Relaxed structures: LaPdInO4

In LaPdInO4, every La atom was replaced by Y or Pr. Each began in the structure of LaPdInO4, and the atoms and the lattice relaxed within its symmetry.

LaPdInO4 (I4mm), unstable to distortion according to a learned potential, relaxed in PBE (VASP):
{"group": "I4mm", "cell": {"a": 3.99, "c": 12.163}, "sites": [["In", "2a", 0, 0, 0.3443], ["La", "2a", 0, 0, 0.653], ["O", "4b", 0, 0.5, 0.2586], ["O", "4b", 0, 0.5, 0.4863], ["Pd", "2a", 0, 0, 0.013]]}

YPdInO4 (I4mm), held on the lattice of LaPdInO4, relaxed in PBE (VASP):
{"group": "I4mm", "cell": {"a": 3.991, "c": 12.161}, "sites": [["In", "2a", 0, 0, 0.3434], ["O", "4b", 0, 0.5, 0.2511], ["O", "4b", 0, 0.5, 0.4879], ["Pd", "2a", 0, 0, 0.0174], ["Y", "2a", 0, 0, 0.6612]]}
